Relaxed structures: Co23B6

One point defect at a time was put into Co23B6: B vacancy; B-on-Co antisite (next to 3 B). The perfect cell has 29 atoms. Its lattice was held, and the atoms relaxed.

A neutral B vacancy in Co23B6 (Fm-3m), 29-atom cell, spin-polarized, relaxed in PBEsol (VASP):
{"group": "I4mm", "cell": {"a": 7.26, "c": 10.267}, "sites": [["B", "2a", 0, 0, 0.7768], ["B", "8c", 0.2246, 0.2246, 0.9983], ["Co", "2a", 0, 0, 0.501], ["Co", "4b", 0, 0.5, 0.2486], ["Co", "8c", 0.1639, 0.1639, 0.3279], ["Co", "8c", 0.1703, 0.1703, 0.6695], ["Co", "8d", 0, 0.2361, 0.1223], ["Co", "8d", 0, 0.2409, 0.8806], ["Co", "8d", 0, 0.338, 0.5018]]}

A neutral B-on-Co antisite (next to 3 B) in Co23B6 (Fm-3m), 29-atom cell, spin-polarized, relaxed in PBEsol (VASP):
{"group": "R3m", "cell": {"a": 7.26, "c": 17.784}, "sites": [["B", "3a", 0, 0, 0.1097], ["B", "9b", 0.0355, 0.5178, 0.7417], ["B", "9b", 0.1846, 0.3693, 0.5938], ["Co", "3a", 0, 0, 0.2261], ["Co", "3a", 0, 0, 0.502], ["Co", "3a", 0, 0, 0.7512], ["Co", "3a", 0, 0, 0.8827], ["Co", "9b", 0.0008, 0.5004, 0.6257], ["Co", "9b", 0.1071, 0.5536, 0.0561], ["Co", "9b", 0.1811, 0.3623, 0.7088], ["Co", "9b", 0.2207, 0.4414, 0.281], ["Co", "18c", 0.0055, 0.3345, 0.8345]]}
